Hexagonal TaCu2 from first principles

This crystal was derived from TaRh2 (P-3m1) by replacing Rh by Cu.

Our DFT code relaxed the cell in r2SCAN, with our DFT code's soft PAW datasets, plane waves to 500 eV, Gaussian smearing of 0.1 eV. A copy was also relaxed with the hybrid HSE06 (our DFT code), the hybrid HISS+SOC (our DFT code) and the machine-learned potential PET-OMat-S.

Computing times, on virtual CPUs of a shared AMD EPYC server
Method | k-points | One run
r2SCAN (our DFT code) | 10×10×7 | 36 s on 1 CPU
r2SCAN (VASP) | 10×10×7 | not given
r2SCAN+SOC (our DFT code) | 10×10×7 | 69 s on 1 CPU
HSE06 (our DFT code) | 8×8×6 | 31 s on 4 CPUs
HISS+SOC (our DFT code) | 8×8×6 | 93 s on 16 CPUs
PET-OMat-S | n/a | under 1 s on 1 CPU
One run is the wall time to compute the 6-atom cell from scratch, at fixed geometry with those k-points, plus any analysis of its bands, orbitals and charges, which differs between methods.

A machine-learned potential finds that this structure, once disturbed, distorts and gains at least 100 meV per atom. HSE06 tends to make a metal's bands too wide and its moments too large, so a GGA is often nearer to measurement. HISS+SOC tends to make a metal's bands too wide and its moments too large, so a GGA is often nearer to measurement. HISS is a doubly range-separated hybrid on PBE, with exact exchange only at middle range. The density of states is a broadened average over interpolated bands, and can be 20% or more from the value at the Fermi level itself.

Hexagonal, P63/mmc (No. 194), with a = 4.296 Å, c = 5.178 Å
Cu 2a (0, 0, 0), 2d (2/3, 1/3, 1/4)
Ta 2c (1/3, 2/3, 1/4)

Formation energy (eV/atom): r2SCAN gives 0.236, HSE06 gives 0.313, PET-OMat-S gives 0.228
Volume per atom (Å³): r2SCAN gives 13.79, HSE06 gives 14.00, HISS+SOC gives 13.88, PET-OMat-S gives 14.18
Bulk modulus (GPa): PET-OMat-S gives 172
Density of states at E_F (states/eV per atom): r2SCAN gives 0.65, HSE06 gives 0.53, HISS+SOC gives 0.47
Highest phonon at Γ (cm⁻¹): HSE06 gives 236, PET-OMat-S gives 229

It has no band gap in r2SCAN, and the states at the Fermi level are mainly Ta d and Cu d. It has none in HSE06 or HISS+SOC either.

At 0 K, PBEsol in our DFT code finds almost no stiffness against one strain. In r2SCAN it is unstable against its elements.